Ca6Mg2CN (P4/mmm)

Ca6Mg2CN was modelled from Ca3MgN (Pm-3m) by making a 1 + 1 superlattice of N and C (001) planes (on the ordered crystal's own axes).

How was it computed?
Our DFT code relaxed the cell in r2SCAN, with our DFT code's soft PAW datasets, plane waves to 500 eV, Gaussian smearing of 0.1 eV. A copy was also relaxed with the hybrid HSE06 (our DFT code) and PBEsol (our DFT code).

Computing times, on virtual CPUs of a shared AMD EPYC server
Method | k-points | One run
r2SCAN (our DFT code) | 7×7×3 | 57 s on 1 CPU
r2SCAN (VASP) | 7×7×3 | not given
PBEsol (our DFT code) | 7×7×3 | 30 s on 1 CPU
TASK (VASP) | 7×7×3 | not given
LAK (VASP) | 7×7×3 | not given
HSE06 (our DFT code) | 7×7×3 | 46 s on 6 CPUs
One run is the wall time to compute the 10-atom cell from scratch, at fixed geometry with those k-points, plus any analysis of its bands, orbitals and charges, which differs between methods.

The formation energy's elemental references include diamond-cubic C. HSE06 tends to make a metal's bands too wide and its moments too large, so a GGA is often nearer to measurement. The density of states is a broadened average over interpolated bands, and can be 20% or more from the value at the Fermi level itself.

Where are the atoms?
The crystal is tetragonal (P4/mmm). Its primitive cell in JSON:
{"lattice_angstrom": [[5.0911, 0.0, 0.0], [0.0, 5.0911, 0.0], [0.0, 0.0, 10.1354]], "species": ["C", "N", "Mg", "Mg", "Ca", "Ca", "Ca", "Ca", "Ca", "Ca"], "fractional": [[0.5, 0.5, 0.25], [0.5, 0.5, 0.75], [0.0, 0.0, 0.0013], [0.0, 0.0, 0.4987], [0.0, 0.5, 0.25], [0.0, 0.5, 0.75], [0.5, 0.0, 0.25], [0.5, 0.0, 0.75], [0.5, 0.5, 0.9936], [0.5, 0.5, 0.5064]]}

What does the calculation predict?
Formation energy (eV/atom): r2SCAN gives −0.188, HSE06 gives −0.078, PBEsol gives −0.161
Volume per atom (Å³): r2SCAN gives 26.27, HSE06 gives 26.42, PBEsol gives 25.44
Bulk modulus (GPa): HSE06 gives 41, PBEsol gives 42
Density of states within 0.4 eV of E_F (states/eV per atom): r2SCAN gives 0.80, HSE06 gives 0.63, PBEsol gives 0.86

It has no band gap in r2SCAN. It has none in HSE06 either.

What is known of its stability?
At 0 K, PBEsol finds no imaginary vibration at the zone centre.